Relaxed structures: In2GaTe3

In In2GaTe3, a fraction x of the In atoms was replaced by Al. Every composition used one cell of 12 atoms with 4 of these sites, and the atoms and the lattice relaxed.

In2GaTe3 (C2/m), relaxed in LDA (CP2K):
{"group": "C2/m", "cell": {"a": 14.061, "b": 4.277, "c": 12.029, "beta": 115.33}, "sites": [["Ga", "4i", 0.1591, 0.5, 0.0788], ["In", "4i", 0.0101, 0, 0.7567], ["In", "4i", 0.1702, 0.5, 0.5865], ["Te", "2a", 0, 0, 0], ["Te", "2c", 0, 0, 0.5], ["Te", "4i", 0.1631, 0.5, 0.3286], ["Te", "4i", 0.1756, 0.5, 0.8413]]}

AlIn3Ga2Te6 (Cm), relaxed in PBEsol (GPAW):
{"group": "Cm", "cell": {"a": 14.054, "b": 4.228, "c": 11.959, "beta": 115.33}, "sites": [["Al", "2a", 0.1705, 0.5, 0.5869], ["Ga", "2a", 0.1595, 0.5, 0.0783], ["Ga", "2a", 0.3382, 0, 0.92], ["In", "2a", 0.0054, 0, 0.7543], ["In", "2a", 0.3346, 0, 0.4154], ["In", "2a", 0.492, 0.5, 0.2442], ["Te", "2a", 0.016, 0, 0.5073], ["Te", "2a", 0.1673, 0.5, 0.343], ["Te", "2a", 0.1727, 0.5, 0.8284], ["Te", "2a", 0.3217, 0, 0.6656], ["Te", "2a", 0.3252, 0, 0.1581], ["Te", "2a", 0.4969, 0.5, 0.9985]]}

AlIn3Ga2Te6 (Cm), relaxed in LDA (CP2K):
{"group": "Cm", "cell": {"a": 14.017, "b": 4.215, "c": 11.926, "beta": 115.3}, "sites": [["Al", "2a", 0.3297, 0, 0.4132], ["Ga", "2a", 0.1613, 0.5, 0.08], ["Ga", "2a", 0.3402, 0, 0.9218], ["In", "2a", 0.0079, 0, 0.7556], ["In", "2a", 0.166, 0.5, 0.5848], ["In", "2a", 0.4942, 0.5, 0.2455], ["Te", "2a", 0.0027, 0, 0.0013], ["Te", "2a", 0.1743, 0.5, 0.8413], ["Te", "2a", 0.1784, 0.5, 0.3347], ["Te", "2a", 0.3279, 0, 0.1721], ["Te", "2a", 0.3328, 0, 0.6568], ["Te", "2a", 0.4847, 0.5, 0.4929]]}

AlInGaTe3 (C2/m), unstable to distortion according to a learned potential, relaxed in PBEsol (GPAW):
{"group": "C2/m", "cell": {"a": 13.968, "b": 4.16, "c": 11.914, "beta": 115.77}, "sites": [["Al", "4i", 0.0091, 0, 0.7578], ["Ga", "4i", 0.1617, 0.5, 0.0812], ["In", "4i", 0.1733, 0.5, 0.5886], ["Te", "2a", 0, 0, 0], ["Te", "2c", 0, 0, 0.5], ["Te", "4i", 0.1476, 0.5, 0.321], ["Te", "4i", 0.1609, 0.5, 0.8353]]}

AlInGaTe3 (C2/m), unstable to distortion according to a learned potential, relaxed in LDA (CP2K):
{"group": "C2/m", "cell": {"a": 13.93, "b": 4.146, "c": 11.884, "beta": 115.69}, "sites": [["Al", "4i", 0.0087, 0, 0.7578], ["Ga", "4i", 0.1611, 0.5, 0.0808], ["In", "4i", 0.1726, 0.5, 0.5882], ["Te", "2a", 0, 0, 0], ["Te", "2c", 0, 0, 0.5], ["Te", "4i", 0.1487, 0.5, 0.3216], ["Te", "4i", 0.1598, 0.5, 0.8346]]}

Al3InGa2Te6 (Cm), relaxed in PBEsol (GPAW):
{"group": "Cm", "cell": {"a": 13.829, "b": 4.131, "c": 11.757, "beta": 115.51}, "sites": [["Al", "2a", 0.0051, 0, 0.7562], ["Al", "2a", 0.3296, 0, 0.4125], ["Al", "2a", 0.4956, 0.5, 0.245], ["Ga", "2a", 0.1635, 0.5, 0.0814], ["Ga", "2a", 0.3361, 0, 0.9187], ["In", "2a", 0.168, 0.5, 0.5859], ["Te", "2a", 0.0017, 0, 0.0011], ["Te", "2a", 0.1581, 0.5, 0.8339], ["Te", "2a", 0.1676, 0.5, 0.3295], ["Te", "2a", 0.3434, 0, 0.1771], ["Te", "2a", 0.3459, 0, 0.6655], ["Te", "2a", 0.4853, 0.5, 0.4933]]}

Al3InGa2Te6 (Cm), relaxed in LDA (CP2K):
{"group": "Cm", "cell": {"a": 13.793, "b": 4.115, "c": 11.719, "beta": 115.42}, "sites": [["Al", "2a", 0.0052, 0, 0.7563], ["Al", "2a", 0.3303, 0, 0.413], ["Al", "2a", 0.4948, 0.5, 0.2447], ["Ga", "2a", 0.1619, 0.5, 0.0807], ["Ga", "2a", 0.3364, 0, 0.919], ["In", "2a", 0.1683, 0.5, 0.5859], ["Te", "2a", 0.0013, 0, 0.001], ["Te", "2a", 0.1576, 0.5, 0.8335], ["Te", "2a", 0.1684, 0.5, 0.3298], ["Te", "2a", 0.3441, 0, 0.1775], ["Te", "2a", 0.346, 0, 0.6654], ["Te", "2a", 0.4856, 0.5, 0.4932]]}

Al2GaTe3 (C2/m), relaxed in PBEsol (GPAW):
{"group": "C2/m", "cell": {"a": 13.523, "b": 4.108, "c": 11.619, "beta": 114.52}, "sites": [["Al", "4i", 0.0009, 0, 0.7535], ["Al", "4i", 0.167, 0.5, 0.5842], ["Ga", "4i", 0.1656, 0.5, 0.0804], ["Te", "2a", 0, 0, 0], ["Te", "2c", 0, 0, 0.5], ["Te", "4i", 0.1545, 0.5, 0.8204], ["Te", "4i", 0.1718, 0.5, 0.3404]]}

Al2GaTe3 (C2/m), relaxed in LDA (CP2K):
{"group": "C2/m", "cell": {"a": 13.495, "b": 4.093, "c": 11.569, "beta": 114.48}, "sites": [["Al", "4i", 0.0024, 0, 0.7541], ["Al", "4i", 0.1675, 0.5, 0.5845], ["Ga", "4i", 0.1646, 0.5, 0.0802], ["Te", "2a", 0, 0, 0], ["Te", "2c", 0, 0, 0.5], ["Te", "4i", 0.1546, 0.5, 0.8203], ["Te", "4i", 0.1719, 0.5, 0.3407]]}
